Relaxed structures: SrCaPI

The amount of Br in SrCaPI was varied, by putting it in place of one I atom in cells of 28 and 16 atoms. In each cell the atoms and the lattice relaxed.

SrCaPI (R3m), relaxed in HSE06 (VASP):
{"group": "R3m", "cell": {"a": 4.416, "c": 22.975}, "sites": [["Ca", "3a", 0, 0, 0.4609], ["I", "3a", 0, 0, 0.2286], ["P", "3a", 0, 0, 0.7358], ["Sr", "3a", 0, 0, 0.0005]]}

Br substituting for I in SrCaPI (R3m), 14.3% Br, relaxed in HSE06 (VASP):
{"group": "R3", "cell": {"a": 11.662, "c": 22.822}, "sites": [["Br", "3a", 0, 0, 0.5174], ["Ca", "3a", 0, 0, 0.747], ["Ca", "9b", 0.0469, 0.2356, 0.4142], ["Ca", "9b", 0.1425, 0.7148, 0.7466], ["I", "9b", 0.0483, 0.2391, 0.1806], ["I", "9b", 0.143, 0.7153, 0.5142], ["P", "3a", 0, 0, 0.0215], ["P", "9b", 0.0468, 0.238, 0.6883], ["P", "9b", 0.1421, 0.713, 0.0213], ["Sr", "3a", 0, 0, 0.2857], ["Sr", "9b", 0.0482, 0.2387, 0.9529], ["Sr", "9b", 0.1455, 0.7135, 0.2848]]}

Br substituting for I in SrCaPI (R3m), 14.3% Br, relaxed in PBEsol (VASP):
{"group": "R3", "cell": {"a": 11.508, "c": 22.446}, "sites": [["Br", "3a", 0, 0, 0.1984], ["Ca", "3a", 0, 0, 0.9661], ["Ca", "9b", 0.0482, 0.8092, 0.6332], ["Ca", "9b", 0.1452, 0.432, 0.9655], ["I", "9b", 0.0485, 0.8097, 0.8672], ["I", "9b", 0.1427, 0.4277, 0.2008], ["P", "3a", 0, 0, 0.6925], ["P", "9b", 0.0462, 0.8085, 0.3595], ["P", "9b", 0.1418, 0.4287, 0.6923], ["Sr", "3a", 0, 0, 0.4295], ["Sr", "9b", 0.0466, 0.8121, 0.097], ["Sr", "9b", 0.1429, 0.4279, 0.429]]}

Br substituting for I in SrCaPI (R3m), 14.3% Br, relaxed in r2SCAN (VASP):
{"group": "R3", "cell": {"a": 11.666, "c": 22.769}, "sites": [["Br", "3a", 0, 0, 0.1977], ["Ca", "3a", 0, 0, 0.9669], ["Ca", "9b", 0.0481, 0.8092, 0.6339], ["Ca", "9b", 0.1449, 0.4314, 0.9662], ["I", "9b", 0.0487, 0.8096, 0.867], ["I", "9b", 0.1426, 0.4274, 0.2005], ["P", "3a", 0, 0, 0.6926], ["P", "9b", 0.0463, 0.8087, 0.3595], ["P", "9b", 0.1421, 0.4287, 0.6925], ["Sr", "3a", 0, 0, 0.4289], ["Sr", "9b", 0.0468, 0.8122, 0.0965], ["Sr", "9b", 0.1429, 0.4279, 0.4285]]}

Br substituting for I in SrCaPI (R3m), 25% Br, relaxed in HSE06 (VASP):
{"group": "R3m", "cell": {"a": 8.807, "c": 22.707}, "sites": [["Br", "3a", 0, 0, 0.2321], ["Ca", "3a", 0, 0, 0.4615], ["Ca", "9b", 0.167, 0.334, 0.7949], ["I", "9b", 0.1671, 0.3342, 0.5615], ["P", "3a", 0, 0, 0.7348], ["P", "9b", 0.0001, 0.5, 0.736], ["Sr", "3a", 0, 0, 0.0004], ["Sr", "9b", 0.0036, 0.5018, 0.9989]]}

Br substituting for I in SrCaPI (R3m), 25% Br, relaxed in PBEsol (VASP):
{"group": "R3m", "cell": {"a": 8.688, "c": 22.337}, "sites": [["Br", "3a", 0, 0, 0.7695], ["Ca", "3a", 0, 0, 0.5374], ["Ca", "9b", 0.0017, 0.5009, 0.5371], ["I", "9b", 0.0006, 0.5003, 0.7723], ["P", "3a", 0, 0, 0.2647], ["P", "9b", 0, 0.5, 0.2638], ["Sr", "3a", 0, 0, 0.0005], ["Sr", "9b", 0.1683, 0.3367, 0.3352]]}

Br substituting for I in SrCaPI (R3m), 25% Br, relaxed in r2SCAN (VASP):
{"group": "R3m", "cell": {"a": 8.805, "c": 22.656}, "sites": [["Br", "3a", 0, 0, 0.7688], ["Ca", "3a", 0, 0, 0.5381], ["Ca", "9b", 0.0011, 0.5006, 0.5378], ["I", "9b", 0.0007, 0.5004, 0.772], ["P", "3a", 0, 0, 0.265], ["P", "9b", 0.1667, 0.3334, 0.5972], ["Sr", "3a", 0, 0, 0], ["Sr", "9b", 0.1684, 0.3368, 0.3348]]}
